Magnetic moments of LiFe2Ga3O8 (Pmna)

The starting structure is that of LiGa5O8 (Pmna), with the Ga on one of its sites replaced by Fe.

Method
VASP relaxed the atoms and the lattice in PBE+U, with PBE PAW potentials (Li_sv, O, Fe_pv, Ga_d), a 520 eV cutoff, Gaussian smearing of 0.05 eV, U = 5.3 eV on Fe d and 4×4×3 k-points along the computed cell's own vectors. r2SCAN was run once at that geometry, with no U, from the same starting spins. The spins are collinear and spin–orbit coupling is left out, so no moment has an orbital part. An atom's moment is the part within a sphere round it, so the atoms' moments needn't add up to the cell's. In a test, such moments on V to Ni lay typically 0.2 to 0.4 μB from measured ordered moments. In a test, a search of spin orders like the one below ended with antiparallel spins for three in four known antiferromagnets, and with parallel ones for seven in eight ferromagnets.

Computing times, on virtual CPUs of a shared Intel Xeon server
Method | k-points | Work | Runs | Total CPU time
PBE+U (VASP) | 4×4×3 | 1 cell of 28 atoms, relaxed | 6 | 3.1 h
r2SCAN (VASP) | 4×4×3 | 1 cell of 28 atoms, fixed geometry | 1 | 77 min
A total includes any relaxation, mostly from another method's geometry, and further runs for band edges, spin states, other properties or references, whose cells and meshes can differ.

The PBE+U formation energy is against the pure elements, each relaxed by the same method but with no U on Fe. It includes the fitted corrections of Wang et al. (2021) that the Materials Project uses: −0.687 eV for each O and −2.256 eV for each Fe. In a test on known compounds, such values lay typically 0.05 eV per atom from measured enthalpies, and over 0.18 in one case of ten. It doesn't show whether the crystal is stable against other compounds.

Structure
The crystal is orthorhombic (Pmna). Its 28-atom cell in POSCAR format:
LiFe2Ga3O8
1.0
5.9538 0 0
0 5.8983 0
0 0 8.3613
Li O Fe Ga
2 16 4 6
Direct
0.5 0.5 0
0 0.5 0.5
0 0.982 0.7419
0.7381 0.2395 0.0096
0.5 0.4952 0.2557
0.2381 0.7605 0.5096
0.5 0.5048 0.7443
0.7619 0.2395 0.4904
0 0.018 0.2581
0.2619 0.7605 0.9904
0.2381 0.2395 0.4904
0.5 0.982 0.7581
0.7381 0.7605 0.9904
0 0.4952 0.2443
0.2619 0.2395 0.0096
0 0.5048 0.7557
0.7619 0.7605 0.5096
0.5 0.018 0.2419
0.75 0.2696 0.25
0.25 0.7304 0.75
0.75 0.7304 0.75
0.25 0.2696 0.25
0 0.7594 0.1177
0 0 0.5
0 0.2406 0.8823
0.5 0.7594 0.3823
0.5 0 0
0.5 0.2406 0.6177

Spin moments in μB, in the same order of atoms:
PBE+U: 0.00 0.00 −0.12 0.08 0.18 −0.08 −0.18 0.08 0.12 −0.08 0.08 −0.12 −0.08 0.18 0.08 −0.18 −0.08 0.12 4.30 −4.30 −4.30 4.30 0.01 0.00 −0.01 0.01 0.00 −0.01
r2SCAN: 0.00 0.00 −0.16 0.10 0.24 −0.10 −0.24 0.10 0.16 −0.10 0.10 −0.16 −0.10 0.24 0.10 −0.24 −0.10 0.16 4.14 −4.14 −4.14 4.14 0.01 0.00 −0.01 0.01 0.00 −0.01

Results
Property | Method and value
Net spin moment of the 28-atom cell | PBE+U gives 0.00 μB, r2SCAN gives 0.00 μB
Formation energy | PBE+U gives −2.094 eV/atom
Volume | PBE+U gives 10.49 Å³ per atom

In PBE+U the state given has antiparallel spins that cancel, and a gap at the computed k-points. Its spins started with sizes of 5 μB on Fe. The crystal was first relaxed from a start with parallel spins, and two other patterns of signs were then tried at that geometry. The lower lay 14 meV per atom of Fe below the first state, so it was relaxed in its turn and is the one given. The first had parallel spins, with a net moment of 20.00 μB for this cell. An order that wasn't tried may lie lower. The relaxation kept the symmetry of the atoms and their starting spins. Any distortions of under 0.02 Å were then averaged out.